Relaxed structures: TiO

Biaxial strain was applied to TiO in the (0001) plane. Positive strain is tensile. The atoms and the rest of the lattice relaxed, so that the only stress is the imposed one.

TiO (P-62m), relaxed in r2SCAN:
{"group": "P-62m", "cell": {"a": 4.978, "c": 2.868}, "sites": [["O", "3f", 0, 0.3943, 0], ["Ti", "1a", 0, 0, 0], ["Ti", "2d", "1/3", "2/3", 0.5]]}

TiO (P-62m), relaxed in HSE06:
{"group": "P-62m", "cell": {"a": 4.946, "c": 2.86}, "sites": [["O", "3f", 0, 0.3943, 0], ["Ti", "1a", 0, 0, 0], ["Ti", "2d", "1/3", "2/3", 0.5]]}

TiO (P-62m), -1.5% biaxial strain in the (0001) plane, relaxed in r2SCAN:
{"group": "P-62m", "cell": {"a": 4.903, "c": 2.897}, "sites": [["O", "3f", 0, 0.3965, 0], ["Ti", "1a", 0, 0, 0], ["Ti", "2d", "1/3", "2/3", 0.5]]}

TiO (P-62m), -1.5% biaxial strain in the (0001) plane, relaxed in PBEsol:
{"group": "P-62m", "cell": {"a": 4.883, "c": 2.867}, "sites": [["O", "3f", 0, 0.3972, 0], ["Ti", "1a", 0, 0, 0], ["Ti", "2d", "1/3", "2/3", 0.5]]}

TiO (P-62m), -1.5% biaxial strain in the (0001) plane, relaxed in HSE06:
{"group": "P-62m", "cell": {"a": 4.872, "c": 2.894}, "sites": [["O", "3f", 0, 0.3965, 0], ["Ti", "1a", 0, 0, 0], ["Ti", "2d", "1/3", "2/3", 0.5]]}

TiO (P-62m), -0.75% biaxial strain in the (0001) plane, relaxed in r2SCAN:
{"group": "P-62m", "cell": {"a": 4.94, "c": 2.882}, "sites": [["O", "3f", 0, 0.3954, 0], ["Ti", "1a", 0, 0, 0], ["Ti", "2d", "1/3", "2/3", 0.5]]}

TiO (P-62m), -0.75% biaxial strain in the (0001) plane, relaxed in PBEsol:
{"group": "P-62m", "cell": {"a": 4.92, "c": 2.852}, "sites": [["O", "3f", 0, 0.3959, 0], ["Ti", "1a", 0, 0, 0], ["Ti", "2d", "1/3", "2/3", 0.5]]}

TiO (P-62m), -0.75% biaxial strain in the (0001) plane, relaxed in HSE06:
{"group": "P-62m", "cell": {"a": 4.909, "c": 2.876}, "sites": [["O", "3f", 0, 0.3953, 0], ["Ti", "1a", 0, 0, 0], ["Ti", "2d", "1/3", "2/3", 0.5]]}

TiO (P-62m), +0.75% biaxial strain in the (0001) plane, relaxed in r2SCAN:
{"group": "P-62m", "cell": {"a": 5.015, "c": 2.854}, "sites": [["O", "3f", 0, 0.3933, 0], ["Ti", "1a", 0, 0, 0], ["Ti", "2d", "1/3", "2/3", 0.5]]}

TiO (P-62m), +0.75% biaxial strain in the (0001) plane, relaxed in PBEsol:
{"group": "P-62m", "cell": {"a": 4.994, "c": 2.823}, "sites": [["O", "3f", 0, 0.3937, 0], ["Ti", "1a", 0, 0, 0], ["Ti", "2d", "1/3", "2/3", 0.5]]}

TiO (P-62m), +0.75% biaxial strain in the (0001) plane, relaxed in HSE06:
{"group": "P-62m", "cell": {"a": 4.983, "c": 2.847}, "sites": [["O", "3f", 0, 0.3933, 0], ["Ti", "1a", 0, 0, 0], ["Ti", "2d", "1/3", "2/3", 0.5]]}

TiO (P-62m), +1.5% biaxial strain in the (0001) plane, relaxed in r2SCAN:
{"group": "P-62m", "cell": {"a": 5.052, "c": 2.841}, "sites": [["O", "3f", 0, 0.3924, 0], ["Ti", "1a", 0, 0, 0], ["Ti", "2d", "1/3", "2/3", 0.5]]}

TiO (P-62m), +1.5% biaxial strain in the (0001) plane, relaxed in PBEsol:
{"group": "P-62m", "cell": {"a": 5.032, "c": 2.81}, "sites": [["O", "3f", 0, 0.3926, 0], ["Ti", "1a", 0, 0, 0], ["Ti", "2d", "1/3", "2/3", 0.5]]}

TiO (P-62m), +1.5% biaxial strain in the (0001) plane, relaxed in HSE06:
{"group": "P-62m", "cell": {"a": 5.02, "c": 2.835}, "sites": [["O", "3f", 0, 0.3924, 0], ["Ti", "1a", 0, 0, 0], ["Ti", "2d", "1/3", "2/3", 0.5]]}

TiO (P-62m), +1.5% biaxial strain in the (0001) plane, other dimensions held, relaxed in r2SCAN:
{"group": "P-62m", "cell": {"a": 5.052, "c": 2.868}, "sites": [["O", "3f", 0, 0.3924, 0], ["Ti", "1a", 0, 0, 0], ["Ti", "2d", "1/3", "2/3", 0.5]]}

TiO (P-62m), +1.5% biaxial strain in the (0001) plane, other dimensions held, relaxed in PBEsol:
{"group": "P-62m", "cell": {"a": 5.032, "c": 2.837}, "sites": [["O", "3f", 0, 0.3928, 0], ["Ti", "1a", 0, 0, 0], ["Ti", "2d", "1/3", "2/3", 0.5]]}

TiO (P-62m), +1.5% biaxial strain in the (0001) plane, other dimensions held, relaxed in HSE06:
{"group": "P-62m", "cell": {"a": 5.02, "c": 2.86}, "sites": [["O", "3f", 0, 0.3923, 0], ["Ti", "1a", 0, 0, 0], ["Ti", "2d", "1/3", "2/3", 0.5]]}
